Relaxed structures: LaAuOS

In LaAuOS, one O atom in 8 (site 2 of 2) was replaced by N, F or Cl. All runs used one cell of 32 atoms, in which the atoms and the lattice relaxed.

LaAuOS (P21), relaxed in r2SCAN (VASP) (doubtful: the cells may differ in a second way, such as a distortion that only some of them made, so their differences needn't come from the stated change):
{"group": "P2_1", "cell": {"a": 5.915, "b": 5.915, "c": 11.129, "beta": 96.61}, "sites": [["Au", "2a", 0.1995, 0.2958, 0.4916], ["Au", "2a", 0.4977, 0.542, 0.7095], ["La", "2a", 0.0204, 0.9804, 0.1068], ["La", "2a", 0.477, 0.983, 0.8934], ["O", "2a", 0.2495, 0.729, 0.0003], ["O", "2a", 0.2498, 0.229, 0.997], ["S", "2a", 0.2182, 0.2679, 0.6978], ["S", "2a", 0.2185, 0.3205, 0.2881]]}

N substituting for O (site 2 of 2) in LaAuOS (P21), 1 in 8, relaxed in r2SCAN (our DFT code) (doubtful):
32
Lattice="-5.9382 5.9366 -0.0376 -5.9355 -5.9342 0.008 5.5361 -0.0435 11.244" pbc="T T T"
O -1.522 -1.468 0.01
O -4.474 1.469 -0.013
O -1.504 1.502 0.012
La -8.953 -0.009 1.127
La -5.926 3.016 1.133
La -5.964 -2.948 1.155
La -2.98 0.033 1.151
Au -3.174 -2.756 3.243
Au -2.965 2.977 3.237
S -4.829 -1.117 3.277
S -7.48 1.559 3.334
S -4.617 4.591 3.341
S -1.31 1.357 3.356
Au -1.554 -4.343 5.645
Au 1.059 -1.497 5.632
Au -4.892 -1.253 5.556
Au -1.299 1.6 5.637
S -4.783 -1.403 7.826
S -1.696 -4.313 7.912
S 0.954 -1.639 7.91
S -1.471 1.831 7.911
Au 2.599 -0.006 8.003
Au -3.138 0.204 7.956
La -3.414 -2.963 10.073
La -6.317 -0.059 10.055
La -0.409 -0.023 10.065
La -3.37 2.938 10.058
O 1.062 -4.45 11.247
N -4.868 -1.512 11.213
O -1.865 -1.512 11.222
O 1.076 -1.511 11.23
O -1.902 1.452 11.213

N substituting for O (site 2 of 2) in LaAuOS (P21), 1 in 8, relaxed in PBEsol (our DFT code):
32
Lattice="-5.8821 5.8809 -0.0168 -5.8756 -5.8746 0.0195 5.4517 -0.0365 11.1207" pbc="T T T"
O -1.505 -1.471 0.009
O -4.428 1.438 -0.001
O -1.483 1.468 0.025
La -8.858 -0.019 1.141
La -5.866 2.973 1.142
La -5.897 -2.935 1.166
La -2.948 0.014 1.151
Au -3.11 -2.768 3.216
Au -3.021 3.021 3.2
S -4.752 -1.138 3.262
S -1.388 1.405 3.323
S -7.365 1.503 3.322
S -4.657 4.642 3.298
Au -4.849 -1.297 5.522
Au 1.041 -1.376 5.564
Au -7.376 1.612 5.581
Au -1.387 1.607 5.587
S -4.806 -1.451 7.78
S 0.989 -1.546 7.824
S -1.532 1.789 7.847
S -1.618 -4.177 7.853
Au 2.622 0.074 7.918
Au -3.178 0.16 7.906
La -3.403 -2.944 9.984
La -6.287 -0.061 9.969
La -0.437 -0.03 9.96
La -3.371 2.904 9.964
O 1.026 -4.415 11.132
O -1.872 -1.506 11.121
O 1.033 -1.506 11.115
O -1.909 1.433 11.106
N 1.028 4.371 11.098
